Relaxed structures: Ga8P5Sb3

One point defect at a time was put into Ga8P5Sb3: P vacancy (site 1 of 3); Ga vacancy (next to 2 P and 2 Sb); P interstitial. The perfect cell has 32 atoms. Its lattice was held, and the atoms relaxed.

Ga8P5Sb3 (R3), relaxed in r2SCAN:
{"group": "R3", "cell": {"a": 9.9, "c": 12.161}, "sites": [["Ga", "3a", 0, 0, 0.1725], ["Ga", "3a", 0, 0, 0.8461], ["Ga", "9b", 0.0594, 0.2593, 0.6127], ["Ga", "9b", 0.1003, 0.6968, 0.0453], ["P", "3a", 0, 0, 0.3636], ["P", "3a", 0, 0, 0.6522], ["P", "9b", 0.0908, 0.6875, 0.5436], ["Sb", "9b", 0.0216, 0.2662, 0.1203]]}

Ga8P5Sb3 (R3), relaxed in PBEsol:
{"group": "R3", "cell": {"a": 9.822, "c": 12.086}, "sites": [["Ga", "3a", 0, 0, 0.176], ["Ga", "3a", 0, 0, 0.8479], ["Ga", "9b", 0.0617, 0.2597, 0.6116], ["Ga", "9b", 0.0987, 0.6947, 0.0444], ["P", "3a", 0, 0, 0.3691], ["P", "3a", 0, 0, 0.6525], ["P", "9b", 0.0886, 0.6824, 0.5419], ["Sb", "9b", 0.0201, 0.2656, 0.1203]]}

A neutral P vacancy (site 1 of 3) in Ga8P5Sb3 (R3), 32-atom cell, relaxed in r2SCAN:
31
Lattice="-9.9002 0 0 -4.9501 -8.5739 0 4.9501 -2.858 8.1075" pbc="T T T"
P -4.952 -2.808 0.428
Ga -4.034 -5.12 0.632
Ga -7.379 -2.649 0.617
Ga -3.596 -0.617 0.587
Sb -6.239 -6.334 1.278
Sb -1.484 -1.973 1.367
Sb -12.316 -8.77 1.475
Ga -4.962 -8.485 2.039
Ga -9.889 -5.692 2.193
P -2.491 -5.545 2.602
P -8.537 -3.573 2.595
P -8.833 -7.891 2.697
Ga -2.649 -3.321 3.297
Ga -6.575 -4.626 3.352
Ga -10.608 -9.196 3.47
P -4.95 -2.886 3.823
P -5.057 -8.437 4.35
Ga -3.422 -6.657 4.637
Ga 0.995 -2.043 4.627
Ga -7.432 -8.111 4.682
Sb -1.084 -3.403 5.529
Sb -7.426 -5.681 5.619
Sb -1.481 -8.056 5.688
Ga -4.105 -2.953 6.007
Ga -0.113 -5.795 6.204
P -8.413 -9.268 6.626
P -3.747 -5.233 6.647
Ga -3.032 -9.922 7.152
Ga -6.484 -10.229 7.523
Ga -5.653 -6.342 7.453
P -4.903 -8.561 7.935

A neutral P vacancy (site 1 of 3) in Ga8P5Sb3 (R3), 32-atom cell, relaxed in PBEsol:
31
Lattice="-9.8216 0 0 -4.9108 -8.5058 0 4.9108 -2.8353 8.0575" pbc="T T T"
P -4.908 -2.783 0.497
Ga -3.993 -5.083 0.646
Ga -7.327 -2.648 0.614
Ga -3.58 -0.632 0.558
Sb -6.251 -6.274 1.241
Sb -1.449 -1.969 1.363
Sb -12.218 -8.684 1.467
Ga -4.934 -8.387 2.046
Ga -9.808 -5.653 2.181
P -2.462 -5.546 2.577
P -8.518 -3.524 2.563
P -8.723 -7.812 2.655
Ga -6.538 -4.589 3.316
Ga -2.623 -3.313 3.276
Ga -10.511 -9.109 3.447
P -4.914 -2.863 3.77
P -5.017 -8.375 4.366
Ga -3.388 -6.61 4.61
Ga 1.028 -2.038 4.576
Ga -7.379 -8.013 4.663
Sb -1.074 -3.38 5.5
Sb -7.375 -5.569 5.614
Sb -1.45 -8.024 5.701
Ga -4.103 -2.911 5.974
Ga -0.126 -5.76 6.209
P -8.389 -9.157 6.578
P -3.681 -5.179 6.591
Ga -3.021 -9.932 7.05
Ga -5.586 -6.305 7.391
Ga -6.438 -10.127 7.465
P -4.822 -8.497 7.866

A neutral Ga vacancy (next to 2 P and 2 Sb) in Ga8P5Sb3 (R3), 32-atom cell, relaxed in r2SCAN:
31
Lattice="-9.9002 0 0 -4.9501 -8.5739 0 4.9501 -2.858 8.1075" pbc="T T T"
P -4.945 -2.833 0.325
Ga -7.406 -2.559 0.581
Ga -3.461 -0.845 0.608
Ga -4.021 -5.111 0.671
Sb -6.274 -6.336 1.198
Sb -12.317 -8.704 1.483
Sb -1.338 -2.068 1.49
Ga -4.96 -8.423 2.097
Ga -9.905 -5.647 2.063
P -8.806 -7.893 2.592
P -2.489 -5.536 2.609
P -8.477 -3.621 2.555
Ga -6.442 -4.653 3.245
Ga -2.65 -3.338 3.405
Ga -10.619 -9.128 3.468
P -4.946 -2.835 3.79
P -4.945 -8.507 4.433
Ga -7.411 -8.437 4.58
Ga 0.974 -2.257 4.621
Ga -3.378 -6.589 4.707
Sb -7.382 -5.513 5.627
Sb -1.145 -3.453 5.582
Sb -1.494 -8.08 5.767
Ga -0.112 -5.856 6.075
Ga -4.894 -2.879 6.157
P 2.5 -3.042 6.481
P -8.514 -9.311 6.62
P -3.852 -5.12 6.643
Ga -6.513 -10.188 7.495
Ga -5.66 -6.439 7.485
P -4.836 -8.6 7.832

A neutral Ga vacancy (next to 2 P and 2 Sb) in Ga8P5Sb3 (R3), 32-atom cell, relaxed in PBEsol:
31
Lattice="-9.8216 0 0 -4.9108 -8.5058 0 4.9108 -2.8353 8.0575" pbc="T T T"
P -4.906 -2.811 0.37
Ga -7.347 -2.534 0.581
Ga -3.44 -0.824 0.597
Ga -3.994 -5.082 0.679
Sb -6.301 -6.291 1.137
Sb -12.22 -8.598 1.487
Sb -1.295 -2.056 1.472
Ga -9.825 -5.599 2.039
Ga -4.936 -8.317 2.107
P -8.446 -3.571 2.528
P -8.717 -7.81 2.563
P -2.456 -5.513 2.579
Ga -6.401 -4.62 3.203
Ga -2.627 -3.301 3.373
Ga -10.534 -9.043 3.466
P -4.915 -2.812 3.749
Ga -7.355 -8.383 4.546
P -4.9 -8.438 4.456
Ga 0.978 -2.228 4.59
Ga -3.329 -6.528 4.674
Sb -7.327 -5.486 5.583
Sb -1.149 -3.45 5.558
Sb -1.516 -8.094 5.802
Ga -0.124 -5.855 6.06
Ga -4.852 -2.85 6.128
P 2.481 -2.998 6.441
P -8.476 -9.226 6.576
P -3.791 -5.055 6.59
Ga -6.448 -10.09 7.438
Ga -5.596 -6.407 7.416
P -4.717 -8.55 7.745

A neutral P interstitial in Ga8P5Sb3 (R3), 32-atom cell, relaxed in r2SCAN:
33
Lattice="-9.9002 0 0 -4.9501 -8.5739 0 4.9501 -2.858 8.1075" pbc="T T T"
P -4.967 -2.8 0.364
Ga -4.046 -5.049 0.545
Ga -7.399 -2.648 0.538
Ga -3.44 -0.883 0.647
Sb -6.169 -6.322 1.292
Sb -12.369 -8.795 1.46
Sb -1.356 -2.135 1.514
Ga -4.984 -8.534 1.901
Ga -9.971 -5.754 2.252
P -2.558 -5.495 2.549
P -8.405 -3.811 2.455
P -8.971 -7.993 2.573
Ga -6.39 -4.737 3.351
Ga -2.644 -3.336 3.415
Ga -10.746 -9.258 3.488
P -4.916 -2.881 3.92
P -5.341 -8.137 4.151
Ga -7.778 -2.36 4.23
Ga -3.606 -6.423 4.543
Ga -7.706 -8.128 4.6
P -4.475 -9.741 5.227
Sb -1.54 -7.681 5.49
Sb -1.088 -3.159 5.54
Sb -7.427 -5.762 5.565
Ga -0.04 -5.543 6.146
Ga -4.89 -2.844 6.312
P -8.587 -9.256 6.602
P -3.804 -5.063 6.605
P 2.602 -2.824 6.704
Ga -2.908 -9.156 7.217
Ga -5.638 -6.302 7.44
Ga -6.661 -10.155 7.546
P -5.037 -8.52 8.036

A neutral P interstitial in Ga8P5Sb3 (R3), 32-atom cell, relaxed in PBEsol:
33
Lattice="-9.8216 0 0 -4.9108 -8.5058 0 4.9108 -2.8353 8.0575" pbc="T T T"
P -4.922 -2.778 0.461
Ga -7.344 -2.673 0.518
Ga -4.012 -5.011 0.553
Ga -3.379 -0.888 0.657
Sb -6.165 -6.298 1.264
Sb -12.245 -8.734 1.441
Sb -1.285 -2.166 1.523
Ga -4.927 -8.471 1.884
Ga -9.902 -5.705 2.27
P -8.367 -3.787 2.421
P -8.833 -7.887 2.525
P -2.543 -5.507 2.506
Ga -6.32 -4.711 3.325
Ga -10.599 -9.146 3.445
Ga -2.644 -3.339 3.387
P -4.9 -2.843 3.906
P -5.316 -8.045 4.133
Ga -7.686 -2.338 4.177
Ga -3.624 -6.34 4.496
Ga -7.664 -8.056 4.585
P -4.429 -9.652 5.201
Sb -1.54 -7.613 5.449
Sb -1.09 -3.153 5.506
Sb -7.374 -5.667 5.554
Ga -0.061 -5.51 6.181
Ga -4.867 -2.813 6.306
P -3.716 -4.98 6.534
P -8.581 -9.157 6.551
P 2.555 -2.853 6.652
Ga -2.909 -9.098 7.147
Ga -5.553 -6.245 7.36
Ga -6.633 -10.05 7.477
P -5.004 -8.447 7.994
